Mg2Zn3Se3TeS (Cm)

This crystal was modelled from Mg2Zn3Se3Te2 (Cm; itself made from ZnSe by substitution) by replacing 50% of the Te by S in an ordered pattern.

We optimised the atoms and lattice with plane-wave r2SCAN in our DFT code, keeping the symmetry. We then ran the hybrid HSE06 (VASP) on the result. For comparison we relaxed it with PBEsol (our DFT code).

Computing times, on virtual CPUs of a shared AMD EPYC server
Method | k-points | One run
r2SCAN (our DFT code) | 6×6×6 | 2.8 min on 1 CPU
PBEsol (our DFT code) | 6×6×6 | 1.8 min on 1 CPU
GLLB-SC (GPAW) | 6×6×6 | not given
TASK (GPAW) | 6×6×6 | not given
HSE06 (VASP) | 4×4×4 | not given
One run is the wall time to compute the 10-atom cell from scratch, at fixed geometry with those k-points, plus any analysis of its bands, orbitals and charges, which differs between methods.

Spin-orbit coupling is left out of the properties listed below, though the crystal holds Te. The formation energy's elemental references include the S8 molecule.

The crystal is monoclinic (Cm). Its primitive cell in POSCAR format:
Mg2Zn3Se3TeS
1.0
0 -4.0963 0
-6.8698 2.0482 0.0444
-1.8161 2.0482 -8.7084
Mg Zn Se S Te
2 3 3 1 1
Direct
0.7808 0.379 0.1827
0.1966 0.6065 0.7866
0.0008 0.989 0.0126
0.6098 0.8314 0.3882
0.4055 0.1895 0.6216
0.2039 0.8711 0.5367
0.0013 0.2342 0.7683
0.8019 0.6588 0.945
0.5891 0.0354 0.1428
0.4103 0.4552 0.3655

At 0 K, r2SCAN finds no imaginary vibration at the zone centre. Its r2SCAN energy of mixing from Mg2Zn3Se3Te2 and Mg2Zn3Se3S2 in the Cm structure is +20 meV/atom.

Method | Band gap (eV) | Formation energy (eV/atom) | Volume per atom (Å³) | Mean static permittivity
r2SCAN | 1.76 | −1.019 | 24.54 | 8.6
HSE06 | 2.17 | n/a | n/a | n/a
PBEsol | 1.11 | −0.820 | 24.17 | n/a

In r2SCAN the gap is nearly direct; the valence edge is mainly Te p. TASK in the program GPAW disagrees on the band gap, giving 2.81 eV. Local-orbital PBEsol in the program CP2K has no result, as it failed a test of convergence. The hybrid DD-RSH-CAM+SOC in our DFT code has no result, as it needs a permittivity, and no sound one was reached.